Computed properties of Ge2SnN4 (Cc)

This crystal was modelled from Ge2SiN4 (Cc; itself made from Ge3N4 by substitution) by replacing Si by Sn.

Method
PBE: plane-wave DFT (our DFT code), gave the structure
HSE06@PBE: hybrid DFT (GPAW), at the PBE geometry
SevenNet-0: machine-learned potential, relaxed for itself

Computing times, on virtual CPUs of a shared Intel Xeon (Granite Rapids) server
Method | k-points | One run
PBE (our DFT code) | 5×5×5 | not given
GLLB-SC (GPAW) | 5×5×5 | 14 min on 2 CPUs
HSE06@PBE (GPAW) | 3×3×3 | 3.5 min on 4 CPUs
SevenNet-0 | n/a | under 1 s on 1 CPU
One run is the wall time to compute the 14-atom cell from scratch, at fixed geometry with those k-points, plus any analysis of its bands, orbitals and charges, which differs between methods.

Structure
The crystal is monoclinic (Cc). Its primitive cell in fractional coordinates:
a, b, c = 6.172, 6.172, 6.125 Å; α, β, γ = 108.66°, 108.66°, 110.86°
N 0.4382 0.4753 0.9601
N 0.5042 0.5512 0.506
N 0.0079 0.515 0.5616
N 0.0512 0.0042 0.006
N 0.015 0.5079 0.0616
N 0.9753 0.9382 0.4601
N 0.5286 0.9807 0.9789
N 0.4807 0.0286 0.4789
Sn 0.6094 0.2574 0.863
Sn 0.7574 0.1094 0.363
Ge 0.252 0.3841 0.1362
Ge 0.8841 0.752 0.6362
Ge 0.1287 0.8675 0.2441
Ge 0.3675 0.6287 0.7441

Stability
At 0 K, PBE finds no imaginary vibration at the zone centre. In PBE it is unstable against its elements.

Properties
Property | Method and value
Band gap (eV) | PBE gives 0.63, HSE06@PBE gives 1.83
Formation energy (eV/atom) | PBE gives 0.211, SevenNet-0 gives 0.085
Volume per atom (Å³) | PBE gives 12.86, SevenNet-0 gives 12.92
Bulk modulus (GPa) | PBE gives 138, SevenNet-0 gives 136
Harmonic-mean electron mass (m_e) | PBE gives 0.131
Shear modulus (GPa) | PBE gives 70, SevenNet-0 gives 60

In PBE the gap is indirect; the valence edge is mainly N p; the conduction edge is mainly N s and Ge s.